Relaxed structures: PtNi2

A uniaxial stress strained PtNi2 along [110]. Positive strain is tensile. Indices refer to the conventional cell of the ordered crystal (I4/mmm). On the cubic axes of the simpler crystal in which Ni and Pt aren't told apart, [110] is of the type <100>. The atoms and the rest of the lattice relaxed, so that the only stress is the imposed one.

PtNi2 (I4/mmm), -1.6% uniaxial strain along [110], spin-polarized, relaxed in PBE (VASP):
{"group": "Fmmm", "cell": {"a": 3.732, "b": 3.804, "c": 10.638}, "sites": [["Ni", "8i", 0, 0, 0.1743], ["Pt", "4b", 0, 0, 0.5]]}

PtNi2 (I4/mmm), -0.8% uniaxial strain along [110], spin-polarized, relaxed in PBE (VASP):
{"group": "Fmmm", "cell": {"a": 3.763, "b": 3.798, "c": 10.585}, "sites": [["Ni", "8i", 0, 0, 0.1745], ["Pt", "4b", 0, 0, 0.5]]}

PtNi2 (I4/mmm), +0.8% uniaxial strain along [110], spin-polarized, relaxed in PBE (VASP):
{"group": "Fmmm", "cell": {"a": 3.789, "b": 3.823, "c": 10.476}, "sites": [["Ni", "8i", 0, 0, 0.1747], ["Pt", "4b", 0, 0, 0.5]]}

PtNi2 (I4/mmm), +1.6% uniaxial strain along [110], spin-polarized, relaxed in PBE (VASP):
{"group": "Fmmm", "cell": {"a": 3.787, "b": 3.854, "c": 10.422}, "sites": [["Ni", "8i", 0, 0, 0.1748], ["Pt", "4b", 0, 0, 0.5]]}

PtNi2 (I4/mmm), +1.6% uniaxial strain along [110], other dimensions held, spin-polarized, relaxed in PBE (VASP):
{"group": "Fmmm", "cell": {"a": 3.793, "b": 3.854, "c": 10.531}, "sites": [["Ni", "8i", 0, 0, 0.1745], ["Pt", "4b", 0, 0, 0.5]]}
